Monoclinic Pd3In3Sn2 from first principles

Pd3In3Sn2 was modelled from Pt3Cd3Sn2 (Pm; itself made from Ag3Sn by substitution) by replacing Pt by Pd, then replacing Cd by In.

PBE: plane-wave DFT (VASP), gave the structure

Computing times, on virtual CPUs of a shared server
Method | k-points | One run
PBE (VASP) | 6×11×6 | 3.9 min on 4 CPUs
r2SCAN (VASP) | 6×11×6 | 1.8 min on 16 CPUs
One run is the wall time to compute the 8-atom cell from scratch, at fixed geometry with those k-points, plus any analysis of its bands, orbitals and charges, which differs between methods.

The density of states is a broadened average over interpolated bands, and can be 20% or more from the value at the Fermi level itself.

data_Pd3In3Sn2
_symmetry_space_group_name_H-M 'Pm'
_symmetry_Int_Tables_number 6
_cell_length_a 6.817
_cell_length_b 3.726
_cell_length_c 6.866
_cell_angle_alpha 90
_cell_angle_beta 93.44
_cell_angle_gamma 90
loop_
_atom_site_label
_atom_site_fract_x
_atom_site_fract_y
_atom_site_fract_z
In1 0.7192 0 0.4485
In2 0.0414 0 0.7771
In3 0.9814 0.5 0.1965
Sn1 0.5836 0 0.0182
Sn2 0.3622 0.5 0.5603
Pd1 0.289 0.5 0.9459
Pd2 0.7296 0.5 0.7713
Pd3 0.2935 0 0.2823

Property | PBE
Formation energy (eV/atom) | −0.335
Volume per atom (Å³) | 21.76
Density of states at E_F (states/eV per atom) | 0.35

It has no band gap in PBE. The machine-learned potential SevenNet-l3i5 has no result, as it relaxes the parent to another structure.